Relaxed structures: LaNiGe3

In LaNiGe3, a fraction x of the La atoms was replaced by Ce. Every composition used one cell of 10 atoms with 2 of these sites, and the atoms and the lattice relaxed.

LaNiGe3 (Fmm2), relaxed in PBEsol:
{"group": "Fmm2", "cell": {"a": 6.173, "b": 6.175, "c": 9.611}, "sites": [["Ge", "4a", 0, 0, 0.42], ["Ge", "8b", 0.25, 0.25, 0.2577], ["La", "4a", 0, 0, 0.0003], ["Ni", "4a", 0, 0, 0.6617]]}

LaNiGe3 (Fmm2), relaxed in r2SCAN:
{"group": "Fmm2", "cell": {"a": 6.227, "b": 6.233, "c": 9.685}, "sites": [["Ge", "4a", 0, 0, 0.4194], ["Ge", "8b", 0.25, 0.25, 0.258], ["La", "4a", 0, 0, 0.9999], ["Ni", "4a", 0, 0, 0.6621]]}

LaNiGe3 (Fmm2), relaxed in HSE06:
{"group": "Fmm2", "cell": {"a": 6.206, "b": 6.211, "c": 9.684}, "sites": [["Ge", "4a", 0, 0, 0.4193], ["Ge", "8b", 0.25, 0.25, 0.258], ["La", "4a", 0, 0, 0.9999], ["Ni", "4a", 0, 0, 0.6621]]}

CeNiGe3 (Fmm2), spin-polarized, relaxed in PBEsol:
{"group": "Fmm2", "cell": {"a": 6.106, "b": 6.117, "c": 9.501}, "sites": [["Ce", "4a", 0, 0, 0.9971], ["Ge", "4a", 0, 0, 0.4225], ["Ge", "8b", 0.25, 0.25, 0.2572], ["Ni", "4a", 0, 0, 0.6634]]}

CeNiGe3 (Fmm2), spin-polarized, relaxed in r2SCAN (doubtful):
{"group": "Fmm2", "cell": {"a": 6.172, "b": 6.182, "c": 9.636}, "sites": [["Ce", "4a", 0, 0, 0.9967], ["Ge", "4a", 0, 0, 0.4224], ["Ge", "8b", 0.25, 0.25, 0.2576], ["Ni", "4a", 0, 0, 0.6631]]}
